Relaxed structures from a DFT study of interstitial Mo in BN (F-43m)

They can include metastable forms and reference structures, such as a clean host or a free molecule. Learned potentials proposed many of the starting structures, and made any amorphous part.

A periodic cell (B64MoN64, charge -4), relaxed in DD-RSH-CAM:
129
Lattice="-7.2194 0 7.2194 0 7.2194 7.2194 -7.2194 7.2194 0" pbc="T T T"
B -3.532 3.595 0.073
B -9.008 7.214 1.798
N -2.704 2.708 2.7
N -4.51 4.519 2.699
N -6.31 6.305 2.696
N -8.11 8.118 2.696
B -3.599 0.05 3.571
B -1.813 1.795 3.605
B -3.614 3.618 3.595
B -0.055 3.582 3.601
B -5.412 5.417 3.599
B -7.203 7.212 3.604
B -5.424 8.955 3.592
B -9.002 5.446 3.665
N -4.514 2.713 4.501
N -6.311 4.52 4.511
N -2.718 4.513 4.501
N -4.513 6.315 4.508
N -8.083 6.355 4.516
N -9.921 8.134 4.501
N -6.338 8.09 4.5
N -8.169 9.887 4.5
B -7.209 1.809 5.401
B -3.618 1.796 5.412
B -8.979 3.603 5.44
B -5.416 3.611 5.41
B -1.833 3.606 5.417
B -7.207 5.423 5.428
B -3.611 5.421 5.409
B -0.079 5.429 5.383
B -5.414 7.224 5.413
B -9.001 7.252 5.428
B -7.241 8.993 5.409
B -3.61 8.965 5.424
B -10.509 5.364 5.746
B -6 11.084 5.732
N -6.305 2.707 6.313
N -4.514 4.518 6.309
N -6.311 6.327 6.313
N -2.712 6.318 6.317
N -11.733 8.116 6.298
N -8.123 8.128 6.315
N -4.522 8.107 6.34
N -9.945 9.924 6.31
N -8.207 11.736 6.335
N -8.067 4.523 6.367
N -9.839 6.437 6.398
N -6.419 9.833 6.357
B -5.652 12.234 6.842
B -9.001 1.796 7.222
B -7.202 3.617 7.225
B -3.617 3.61 7.221
B -5.413 5.431 7.212
B -1.828 5.409 7.22
B -7.216 7.234 7.22
B -3.615 7.233 7.207
B -12.629 9.013 7.206
B -9.035 9.029 7.235
B -5.423 9.032 7.204
B -8.965 5.43 7.274
B -10.823 7.229 7.275
B -7.269 10.81 7.253
N -8.096 2.7 8.126
N -6.328 4.518 8.096
N -8.102 6.324 8.119
N -4.503 6.36 8.075
N -13.519 8.106 8.104
N -9.914 8.141 8.111
N -6.311 8.146 8.091
N -2.695 8.121 8.117
N -11.745 9.929 8.096
N -8.16 9.925 8.13
N -4.508 9.932 8.119
N -9.932 11.747 8.103
N -6.358 11.691 8.148
N -8.111 13.528 8.111
N -9.851 4.51 8.187
N -11.636 6.391 8.193
B -8.996 3.619 9.042
B -5.414 3.654 9.001
B -7.228 5.427 9.007
B -3.599 5.435 8.979
B -10.815 5.461 9.013
B -12.574 7.187 8.995
B -8.993 7.257 9.043
B -5.427 7.272 8.969
B -14.411 9.018 9.013
B -10.826 9.008 8.988
B -7.254 9.01 9.035
B -3.613 9.043 9.003
B -9.057 10.818 9.026
B -5.425 10.838 9.014
B -7.213 12.619 9.024
N -11.816 11.902 9.704
N -9.928 9.876 9.778
N -8.124 4.511 9.917
N -9.9 6.326 9.94
N -6.384 6.378 9.852
N -11.737 8.094 9.903
N -8.069 8.085 9.856
N -4.508 8.174 9.877
N -13.533 9.925 9.918
N -6.325 9.935 9.921
N -8.141 11.729 9.945
N -9.908 13.553 9.918
B -5.307 5.703 10.516
B -9.025 5.433 10.819
B -10.806 7.221 10.829
B -7.263 7.264 10.78
B -5.43 9.041 10.809
B -7.225 10.826 10.834
B -10.565 10.223 11.04
B -9.284 9.305 11.125
N -11.802 13.725 11.54
N -8.154 6.336 11.707
N -6.338 8.152 11.706
N -11.709 9.611 11.669
Mo -11.733 11.642 11.733
N -9.92 8.051 11.784
N -8.067 9.956 11.776
N -13.825 11.648 11.775
N -9.698 11.904 11.946
B -9.019 7.207 12.62
B -5.43 7.228 12.571
N -8.104 8.112 13.53
N -13.554 13.532 13.461
N -9.89 9.903 13.583
N -11.422 11.826 13.769
B -14.403 14.416 14.413

A periodic cell (B64MoN64, charge -3, net moment 1 μB), relaxed in DD-RSH-CAM:
129
Lattice="-7.2194 0 7.2194 0 7.2194 7.2194 -7.2194 7.2194 0" pbc="T T T"
B -3.534 3.592 0.063
B -3.611 1.826 1.784
B -7.208 5.408 1.804
B -9.008 7.218 1.801
N -2.706 2.71 2.701
N -4.51 4.518 2.7
N -6.309 6.308 2.699
N -8.112 8.122 2.699
B -3.598 0.054 3.574
B -1.816 1.797 3.608
B -7.221 3.615 3.613
B -3.614 3.618 3.597
B -0.059 3.581 3.605
B -5.413 5.417 3.599
B -7.204 7.215 3.604
B -5.42 8.956 3.598
B -9 5.448 3.66
N -4.516 2.713 4.504
N -6.313 4.519 4.513
N -2.718 4.514 4.505
N -4.514 6.316 4.51
N -8.086 6.354 4.516
N -9.923 8.135 4.505
N -6.335 8.095 4.503
N -8.171 9.889 4.503
B -7.21 1.808 5.408
B -3.618 1.798 5.416
B -8.977 3.591 5.432
B -5.415 3.613 5.414
B -1.835 3.605 5.421
B -7.209 5.425 5.426
B -3.613 5.421 5.413
B -0.08 5.427 5.394
B -5.416 7.225 5.413
B -1.8 7.207 5.41
B -9.004 7.252 5.426
B -7.244 8.995 5.41
B -3.594 8.966 5.425
B -10.51 5.353 5.739
B -6.006 11.084 5.734
N -6.307 2.709 6.315
N -4.517 4.52 6.316
N -6.316 6.33 6.316
N -2.714 6.321 6.318
N -11.732 8.118 6.303
N -8.127 8.13 6.318
N -4.513 8.108 6.332
N -9.946 9.925 6.319
N -8.21 11.737 6.341
N -8.07 4.513 6.356
N -9.84 6.43 6.394
N -6.421 9.834 6.359
B -5.654 12.237 6.847
B -8.999 1.795 7.221
B -7.205 3.616 7.227
B -3.617 3.613 7.228
B -5.418 5.435 7.216
B -1.828 5.412 7.228
B -7.222 7.238 7.219
B -3.614 7.236 7.209
B -12.628 9.014 7.214
B -9.037 9.031 7.234
B -5.422 9.04 7.203
B -8.974 5.428 7.271
B -10.832 7.224 7.272
B -7.266 10.82 7.251
N -8.099 2.7 8.126
N -6.338 4.524 8.098
N -8.111 6.337 8.131
N -4.508 6.37 8.077
N -13.518 8.11 8.108
N -9.916 8.143 8.12
N -2.695 8.124 8.117
N -6.327 8.152 8.105
N -11.738 9.935 8.115
N -8.16 9.93 8.138
N -4.507 9.933 8.115
N -9.934 11.744 8.118
N -6.356 11.695 8.149
N -8.112 13.531 8.113
N -9.854 4.507 8.181
N -11.639 6.389 8.192
B -8.999 3.617 9.041
B -5.424 3.662 9.007
B -7.239 5.428 9.013
B -3.604 5.447 8.982
B -10.823 5.453 9.009
B -12.578 7.186 8.995
B -9.026 7.238 9.035
B -5.428 7.281 8.973
B -14.413 9.019 9.018
B -10.831 9.006 9
B -7.238 9.042 9.027
B -9.043 10.833 9.033
B -5.42 10.844 9.012
N -11.836 11.925 9.704
N -9.881 9.853 9.839
N -8.128 4.511 9.919
N -9.906 6.32 9.939
N -6.409 6.4 9.856
N -11.737 8.094 9.906
N -8.122 8.133 9.928
N -4.51 8.178 9.878
N -13.531 9.929 9.925
N -6.323 9.939 9.92
N -8.134 11.737 9.943
N -9.911 13.556 9.921
B -5.324 5.722 10.518
B -9.027 5.425 10.823
B -10.816 7.211 10.827
B -7.252 7.249 10.819
B -5.424 9.043 10.812
B -9.027 9.033 10.858
B -10.619 10.275 10.989
N -11.809 13.731 11.539
N -8.156 6.335 11.716
N -9.896 8.064 11.75
N -6.338 8.152 11.714
N -11.678 9.613 11.67
N -8.087 9.926 11.737
Mo -11.747 11.653 11.733
N -13.83 11.65 11.778
N -9.703 11.876 11.926
B -5.428 7.227 12.581
N -8.103 8.111 13.533
N -13.554 13.533 13.466
N -9.886 9.898 13.56
N -11.427 11.822 13.762
B -14.402 14.417 14.42

A periodic cell (B64MoN64, charge +2, net moment 2 μB), relaxed in DD-RSH-CAM:
129
Lattice="-7.2194 0 7.2194 0 7.2194 7.2194 -7.2194 7.2194 0" pbc="T T T"
B -1.784 1.754 0.082
B -3.618 1.8 1.825
B -5.399 3.63 1.79
B -1.815 3.615 1.799
B -7.186 5.453 1.769
B -9.008 7.217 1.818
N -2.711 2.712 2.699
N -4.502 4.528 2.692
N -6.298 6.342 2.69
N -8.116 8.134 2.699
B -7.105 3.702 3.519
B -8.988 5.498 3.543
B -3.612 0.017 3.606
B -5.402 1.821 3.601
B -1.804 1.816 3.602
B -3.607 3.621 3.6
B -5.399 5.432 3.592
B -1.816 5.423 3.607
B -3.655 7.181 3.648
B -7.203 7.25 3.59
N -4.511 2.719 4.5
N -2.712 4.521 4.508
N -6.283 4.551 4.485
N -4.547 6.294 4.518
N -8.103 6.353 4.487
N -9.928 8.134 4.5
N -6.315 8.14 4.503
N -8.126 9.939 4.5
B -8.704 3.925 5.21
B -5.411 0.013 5.413
B -7.165 1.801 5.421
B -3.608 1.817 5.405
B -5.402 3.621 5.402
B -1.804 3.62 5.405
B -3.618 5.397 5.422
B -10.838 5.464 5.423
B -7.18 5.47 5.386
B -9.023 7.245 5.401
B -5.468 7.186 5.411
B -7.223 9.04 5.401
B -1.784 7.141 5.468
B -3.559 8.546 5.896
N -6.313 2.718 6.305
N -4.522 4.513 6.315
N -8.088 4.557 6.318
N -9.927 6.337 6.306
N -6.344 6.316 6.312
N -11.73 8.135 6.305
N -8.125 8.135 6.304
N -9.928 9.939 6.306
N -6.315 9.936 6.299
N -8.116 11.741 6.305
N -2.703 6.263 6.368
N -4.671 8.007 6.434
B -5.411 1.81 7.21
B -7.22 3.602 7.214
B -3.612 3.616 7.205
B -12.621 5.428 7.206
B -9.048 5.432 7.217
B -5.436 5.408 7.212
B -14.417 7.225 7.216
B -10.831 7.234 7.207
B -7.248 7.227 7.214
B -9.023 9.04 7.196
B -7.202 10.852 7.191
B -9.008 12.624 7.225
B -3.607 7.127 7.315
B -5.468 9.031 7.256
B -3.654 10.793 7.26
N -8.127 2.71 8.115
N -9.934 4.505 8.102
N -6.347 4.518 8.099
N -11.721 6.332 8.108
N -8.147 6.325 8.115
N -4.538 6.302 8.137
N -13.527 8.135 8.111
N -9.927 8.134 8.103
N -6.344 8.127 8.124
N -11.74 9.939 8.106
N -4.548 9.921 8.146
N -8.102 9.952 8.086
N -6.298 11.75 8.098
N -9.925 11.751 8.103
N -8.106 13.55 8.109
N -2.703 8.071 8.177
B -8.988 10.898 8.943
B -7.225 1.815 9.01
B -5.465 3.617 8.976
B -10.829 5.426 9.015
B -7.249 5.424 9.017
B -3.612 5.447 8.995
B -12.621 7.236 9.014
B -9.048 7.225 9.009
B -5.436 7.23 9.034
B -10.837 9.019 8.977
B -7.18 9.055 8.971
N -9.896 9.98 9.787
N -11.8 11.824 9.835
N -8.141 4.526 9.914
N -9.934 6.337 9.934
N -6.347 6.34 9.921
N -11.716 8.148 9.934
N -8.087 8.122 9.882
N -4.523 8.124 9.927
N -13.572 9.943 9.886
N -6.283 9.954 9.888
N -8.09 11.779 9.879
N -9.925 13.555 9.908
B -8.704 9.228 10.517
B -11.034 10.995 10.667
B -7.244 3.628 10.813
B -5.465 5.466 10.825
B -7.22 7.227 10.839
B -12.675 9.053 10.786
N -7.938 10.026 11.633
N -11.896 10.076 11.583
N -8.127 6.324 11.73
N -6.313 8.134 11.721
N -13.571 11.773 11.716
N -9.896 11.872 11.677
N -11.74 13.553 11.72
Mo -9.975 9.813 11.846
N -10.071 7.889 11.96
B -7.225 5.431 12.627
B -12.674 10.873 12.608
N -8.115 8.128 13.531
N -11.716 11.725 13.511
N -13.527 13.548 13.523
N -10.069 9.698 13.771

A periodic cell (B64MoN64, charge -1, net moment 1 μB), relaxed in r2SCAN with forces of up to 0.10 eV/Å left:
129
Lattice="-7.2194 0 7.2194 0 7.2194 7.2194 -7.2194 7.2194 0" pbc="T T T"
B -1.778 1.788 0.02
B -3.579 3.579 0.07
B -3.608 1.819 1.792
B -5.412 3.614 1.8
B -1.794 3.609 1.816
B -7.209 5.418 1.805
B -9.008 7.217 1.809
N -2.71 2.707 2.701
N -4.509 4.515 2.706
N -6.311 6.316 2.707
N -8.112 8.122 2.708
B -3.601 0.054 3.572
B -1.826 1.794 3.61
B -7.212 3.609 3.612
B -3.608 3.61 3.606
B -0.082 3.595 3.596
B -9.001 5.409 3.62
B -5.41 5.418 3.609
B -7.211 7.215 3.612
B -5.394 9.012 3.624
N -4.515 2.71 4.505
N -6.313 4.513 4.511
N -2.713 4.516 4.51
N -8.116 6.318 4.513
N -4.507 6.318 4.511
N -9.931 8.125 4.503
N -6.316 8.099 4.511
N -8.196 9.892 4.498
B -5.995 10.566 5.265
B -7.206 1.798 5.418
B -3.614 1.801 5.41
B -5.411 3.61 5.416
B -1.83 3.601 5.42
B -7.212 5.417 5.418
B -3.607 5.42 5.416
B -0.071 5.419 5.439
B -9.02 7.23 5.407
B -5.415 7.223 5.412
B -1.788 7.203 5.418
B -7.236 9.014 5.393
B -8.944 3.558 5.471
B -3.561 8.957 5.453
B -10.59 5.29 5.748
N -6.306 2.705 6.318
N -8.086 4.504 6.343
N -4.515 4.519 6.314
N -6.322 6.327 6.307
N -2.706 6.32 6.317
N -11.732 8.119 6.303
N -8.144 8.116 6.308
N -4.51 8.121 6.323
N -9.944 9.926 6.318
N -9.866 6.368 6.358
N -6.414 9.868 6.427
N -8.172 11.736 6.357
B -7.206 3.609 7.228
B -3.614 3.616 7.225
B -5.42 5.435 7.206
B -1.817 5.415 7.232
B -14.414 7.208 7.217
B -10.833 7.234 7.23
B -7.231 7.233 7.203
B -3.608 7.236 7.207
B -12.627 9.024 7.222
B -9.036 9.029 7.215
B -5.42 9.036 7.222
B -12.593 5.418 7.252
B -8.986 5.413 7.26
B -7.252 10.835 7.261
N -8.102 2.701 8.132
N -6.346 4.529 8.09
N -11.723 6.341 8.146
N -8.13 6.332 8.114
N -4.511 6.371 8.068
N -13.522 8.12 8.122
N -9.933 8.131 8.116
N -6.333 8.147 8.099
N -2.693 8.119 8.124
N -11.732 9.941 8.124
N -8.142 9.935 8.132
N -4.508 9.919 8.132
N -9.927 11.741 8.115
N -6.315 11.736 8.128
N -8.111 13.536 8.122
N -9.884 4.503 8.165
B -5.437 3.67 8.998
B -10.816 5.417 9.033
B -7.256 5.427 8.997
B -3.599 5.453 8.969
B -12.619 7.223 9.029
B -9.035 7.227 9.02
B -5.43 7.286 8.96
B -14.415 9.031 9.033
B -10.834 9.018 9.014
B -7.229 9.04 9.018
B -9.019 10.839 9.015
N -11.842 11.938 9.704
N -6.434 6.407 9.835
N -8.146 4.517 9.904
N -9.923 6.319 9.927
N -11.723 8.104 9.908
N -8.129 8.13 9.915
N -4.511 8.175 9.874
N -9.863 9.891 9.873
N -6.321 9.938 9.919
N -13.523 9.951 9.927
N -8.113 11.732 9.925
N -9.915 13.538 9.924
B -5.34 5.764 10.475
B -9.025 5.417 10.828
B -10.817 7.214 10.83
B -7.252 7.244 10.822
B -8.985 8.986 10.834
B -5.419 9.039 10.812
B -10.577 10.52 10.951
N -11.846 13.76 11.521
N -8.136 6.328 11.731
N -9.879 8.074 11.743
N -6.346 8.152 11.717
N -11.528 9.69 11.665
N -8.087 9.902 11.742
N -13.864 11.65 11.815
Mo -11.834 11.726 11.757
N -9.756 11.659 11.806
B -5.433 7.242 12.575
N -8.099 8.109 13.544
N -13.515 13.519 13.517
N -9.888 9.896 13.57
N -11.569 11.792 13.78
